Relaxed structures: Rb2Al2Se3S

In Rb2Al2Se3S, every Rb atom was replaced by K, Cs or Tl. Each began in the structure of Rb2Al2Se3S, and the atoms and the lattice relaxed within its symmetry.

Rb2Al2Se3S (Pm), relaxed in PBEsol (VASP):
{"group": "Pm", "cell": {"a": 7.18, "b": 5.967, "c": 7.211, "beta": 119.49}, "sites": [["Al", "2c", 0.9975, 0.2468, 0.61], ["Rb", "1a", 0.3809, 0, 0.175], ["Rb", "1b", 0.6214, 0.5, 0.7911], ["S", "1a", 0.8027, 0, 0.6811], ["Se", "1a", 0.2368, 0, 0.5678], ["Se", "1b", 0.1854, 0.5, 0.9027], ["Se", "1b", 0.7777, 0.5, 0.33]]}

Rb2Al2Se3S (Pm), relaxed in LDA (GPAW):
{"group": "Pm", "cell": {"a": 6.835, "b": 5.904, "c": 7.008, "beta": 118.44}, "sites": [["Al", "2c", 0.6134, 0.253, 0.9978], ["Rb", "1a", 0.7714, 0, 0.6046], ["Rb", "1b", 0.1706, 0.5, 0.399], ["S", "1b", 0.692, 0.5, 0.801], ["Se", "1a", 0.3242, 0, 0.7747], ["Se", "1a", 0.9165, 0, 0.1843], ["Se", "1b", 0.5663, 0.5, 0.2408]]}

K2Al2Se3S (Pm), unstable to distortion according to a learned potential, relaxed in r2SCAN (VASP):
{"group": "Pm", "cell": {"a": 6.711, "b": 5.953, "c": 7.155, "beta": 117.42}, "sites": [["Al", "2c", 0.6142, 0.2531, 0.9972], ["K", "1a", 0.7705, 0, 0.6034], ["K", "1b", 0.1734, 0.5, 0.4047], ["S", "1b", 0.6908, 0.5, 0.8014], ["Se", "1a", 0.3239, 0, 0.782], ["Se", "1a", 0.9191, 0, 0.1803], ["Se", "1b", 0.5615, 0.5, 0.2337]]}

Cs2Al2Se3S (Pm), relaxed in PBEsol (VASP):
{"group": "Pm", "cell": {"a": 7.367, "b": 6.009, "c": 7.426, "beta": 118.4}, "sites": [["Al", "2c", 0.6124, 0.2533, 0.6099], ["Cs", "1a", 0.1703, 0, 0.7938], ["Cs", "1b", 0.7992, 0.5, 0.1767], ["S", "1b", 0.8691, 0.5, 0.6802], ["Se", "1a", 0.5592, 0, 0.34], ["Se", "1a", 0.7062, 0, 0.8904], ["Se", "1b", 0.3389, 0.5, 0.5666]]}

Cs2Al2Se3S (Pm), relaxed in LDA (GPAW):
{"group": "Pm", "cell": {"a": 7.194, "b": 5.95, "c": 7.252, "beta": 119.21}, "sites": [["Al", "2c", 0.6135, 0.2531, 0.6113], ["Cs", "1a", 0.1689, 0, 0.7833], ["Cs", "1b", 0.788, 0.5, 0.1741], ["S", "1b", 0.8771, 0.5, 0.6867], ["Se", "1a", 0.5579, 0, 0.3349], ["Se", "1a", 0.7142, 0, 0.8987], ["Se", "1b", 0.3344, 0.5, 0.5673]]}

Tl2Al2Se3S (Pm), unstable to distortion according to a learned potential, relaxed in r2SCAN (VASP):
{"group": "Pm", "cell": {"a": 6.258, "b": 5.982, "c": 7.086, "beta": 115.11}, "sites": [["Al", "2c", 0.6176, 0.253, 0.9972], ["S", "1b", 0.7117, 0.5, 0.8059], ["Se", "1a", 0.3159, 0, 0.7848], ["Se", "1a", 0.9329, 0, 0.1823], ["Se", "1b", 0.5359, 0.5, 0.2241], ["Tl", "1a", 0.7505, 0, 0.5625], ["Tl", "1b", 0.1855, 0.5, 0.4461]]}

K2Al2Se3S (Pm), held on the lattice of Rb2Al2Se3S, relaxed in PBEsol (VASP):
{"group": "Pm", "cell": {"a": 7.18, "b": 5.967, "c": 7.211, "beta": 119.49}, "sites": [["Al", "2c", 0.9967, 0.2467, 0.6063], ["K", "1a", 0.3715, 0, 0.1811], ["K", "1b", 0.6373, 0.5, 0.8086], ["S", "1a", 0.795, 0, 0.6691], ["Se", "1a", 0.2399, 0, 0.5699], ["Se", "1b", 0.1835, 0.5, 0.9009], ["Se", "1b", 0.7794, 0.5, 0.3253]]}

K2Al2Se3S (Pm), held on the lattice of Rb2Al2Se3S, relaxed in LDA (GPAW):
{"group": "Pm", "cell": {"a": 6.827, "b": 5.904, "c": 7.007, "beta": 118.4}, "sites": [["Al", "2c", 0.6095, 0.2531, 0.9972], ["K", "1a", 0.79, 0, 0.6239], ["K", "1b", 0.1744, 0.5, 0.3842], ["S", "1b", 0.6786, 0.5, 0.7926], ["Se", "1a", 0.3206, 0, 0.7737], ["Se", "1a", 0.9142, 0, 0.1858], ["Se", "1b", 0.5707, 0.5, 0.2455]]}

K2Al2Se3S (Pm), held on the lattice of Rb2Al2Se3S, relaxed in r2SCAN (VASP):
{"group": "Pm", "cell": {"a": 7.231, "b": 5.983, "c": 7.283, "beta": 119.05}, "sites": [["Al", "2c", 0.6072, 0.2534, 0.9966], ["K", "1a", 0.8066, 0, 0.634], ["K", "1b", 0.1822, 0.5, 0.3756], ["S", "1b", 0.6707, 0.5, 0.7997], ["Se", "1a", 0.3296, 0, 0.7858], ["Se", "1a", 0.8975, 0, 0.1789], ["Se", "1b", 0.5665, 0.5, 0.2328]]}
